Monoclinic VMo2PtS8 from first principles

VMo2PtS8 was derived from TaMo2PtSe8 (P2/m; itself made from PtSe2 by substitution) by replacing Ta by V, then replacing Se by S.

How was it computed?
VASP relaxed the cell in r2SCAN+rVV10, with PBE PAW potentials (S, V_sv, Mo_sv, Pt), a 500 eV cutoff, Gaussian smearing of 0.1 eV. A copy was also relaxed with rev-vdW-DF2 (VASP).

Computing times, on virtual CPUs of a shared Intel Xeon server
Method | k-points | One run
r2SCAN+rVV10 (VASP) | 6×10×3 | not given
rev-vdW-DF2 (VASP) | 6×10×3 | not given
PBEsol+DMFT (w2dynamics) | 10×6×4 | 14 min on 16 CPUs
One run is the wall time to compute the 12-atom cell from scratch, at fixed geometry with those k-points, plus any analysis of its bands, orbitals and charges, which differs between methods. DMFT's k-points and times are for primitive cells, which can have fewer atoms, and one run covers its bands and all the iterations of its loop.

A machine-learned potential finds that this structure, once disturbed, distorts and gains at least 68 meV per atom. r2SCAN+rVV10 tends to overstate a metal's moments. The formation energy's elemental references include the S8 molecule. The density of states is a broadened average over interpolated bands, and can be 20% or more from the value at the Fermi level itself. The spins were started parallel, and another order may lie lower.

Where are the atoms?
data_VMo2PtS8
_symmetry_space_group_name_H-M 'P2/m'
_symmetry_Int_Tables_number 10
_cell_length_a 5.766
_cell_length_b 3.329
_cell_length_c 11.397
_cell_angle_alpha 90
_cell_angle_beta 90.29
_cell_angle_gamma 90
loop_
_atom_site_label
_atom_site_fract_x
_atom_site_fract_y
_atom_site_fract_z
S1 0.1651 0.5 0.6219
S2 0.6681 0 0.1306
S3 0.1677 0.5 0.1316
S4 0.3331 0 0.3782
Mo1 0 0 0
Mo2 0.5 0.5 0
V1 0 0 0.5
Pt1 0.5 0.5 0.5

What does the calculation predict?
Property | Method and value
Formation energy (eV/atom) | r2SCAN+rVV10 gives −0.728, rev-vdW-DF2 gives −0.687
Spin moment per atom (μB) | r2SCAN+rVV10 gives 0.10, rev-vdW-DF2 gives 0.09
Volume per atom (Å³) | r2SCAN+rVV10 gives 18.23, rev-vdW-DF2 gives 17.86
Density of states within 0.4 eV of E_F (states/eV per atom) | r2SCAN+rVV10 gives 0.43, rev-vdW-DF2 gives 0.51

It has no band gap in r2SCAN+rVV10, and the states at the Fermi level are mainly V d, Mo d and S p. The hybrid HSE06 in the program VASP has no result, as it failed a test of convergence. Dynamical mean-field theory (PBEsol+DMFT in w2dynamics; U = 3.2 eV and J = 0.53 eV on Mo d; U = 4.9 eV and J = 0.64 eV on V d; a static U of 3 eV on S p) describes the paramagnet at 600 K. Such results depend on U and J, and some true Mott insulators stay metals. The paramagnet is a metal whose quasiparticles are damped, so its mass enhancement is rough. It has a mass enhancement of 1.9 and unscreened d moments of up to 1.1 μB.